Relaxed structures: CrPtPdNi

In CrPtPdNi, one Cr atom in 8 was replaced by Mn, Co or W. All runs used one cell of 32 atoms, in which the atoms and the lattice relaxed.

CrPtPdNi (F222), spin-polarized, relaxed in PBEsol:
{"group": "F222", "cell": {"a": 5.338, "b": 5.343, "c": 7.334}, "sites": [["Cr", "4a", 0, 0, 0], ["Ni", "4b", 0, 0, 0.5], ["Pd", "4d", 0.25, 0.25, 0.75], ["Pt", "4c", 0.25, 0.25, 0.25]]}

Mn substituting for Cr in CrPtPdNi (F222), 1 in 8, spin-polarized, relaxed in PBEsol:
{"group": "F222", "cell": {"a": 10.698, "b": 10.698, "c": 14.646}, "sites": [["Cr", "4b", 0, 0, 0.5], ["Cr", "8h", 0.25, 0.25, 0.0001], ["Cr", "8i", 0.25, 0.0001, 0.75], ["Cr", "8j", 0.0004, 0.25, 0.75], ["Mn", "4a", 0, 0, 0], ["Ni", "4c", 0.25, 0.25, 0.25], ["Ni", "4d", 0.25, 0.25, 0.75], ["Ni", "8e", 0.2466, 0, 0.5], ["Ni", "8f", 0, 0.2485, 0.5], ["Ni", "8g", 0, 0, 0.2497], ["Pd", "16k", 0.1248, 0.125, 0.3747], ["Pd", "16k", 0.1251, 0.1249, 0.8751], ["Pt", "16k", 0.1251, 0.1251, 0.6252], ["Pt", "16k", 0.1257, 0.1253, 0.1254]]}

Co substituting for Cr in CrPtPdNi (F222), 1 in 8, spin-polarized, relaxed in PBEsol:
{"group": "F222", "cell": {"a": 10.672, "b": 10.681, "c": 14.625}, "sites": [["Co", "4a", 0, 0, 0], ["Cr", "4b", 0, 0, 0.5], ["Cr", "8h", 0.25, 0.25, 0], ["Cr", "8i", 0.25, 0.0004, 0.25], ["Cr", "8j", 0.0004, 0.25, 0.75], ["Ni", "4c", 0.25, 0.25, 0.25], ["Ni", "4d", 0.25, 0.25, 0.75], ["Ni", "8e", 0.2496, 0, 0], ["Ni", "8f", 0, 0.2477, 0.5], ["Ni", "8g", 0, 0, 0.25], ["Pd", "16k", 0.1244, 0.1247, 0.1245], ["Pd", "16k", 0.1253, 0.125, 0.6249], ["Pt", "16k", 0.1246, 0.1251, 0.8752], ["Pt", "16k", 0.1252, 0.1252, 0.3753]]}

W substituting for Cr in CrPtPdNi (F222), 1 in 8, spin-polarized, relaxed in PBEsol:
{"group": "F222", "cell": {"a": 10.687, "b": 10.689, "c": 14.77}, "sites": [["Cr", "4b", 0, 0, 0.5], ["Cr", "8h", 0.25, 0.25, 0.5001], ["Cr", "8i", 0.25, 0.0005, 0.25], ["Cr", "8j", 0.0001, 0.25, 0.25], ["Ni", "4c", 0.25, 0.25, 0.25], ["Ni", "4d", 0.25, 0.25, 0.75], ["Ni", "8e", 0.2465, 0, 0], ["Ni", "8f", 0, 0.2467, 0], ["Ni", "8g", 0, 0, 0.2511], ["Pd", "16k", 0.125, 0.125, 0.3756], ["Pd", "16k", 0.126, 0.126, 0.8739], ["Pt", "16k", 0.1248, 0.1248, 0.6246], ["Pt", "16k", 0.1253, 0.1254, 0.1258], ["W", "4a", 0, 0, 0]]}
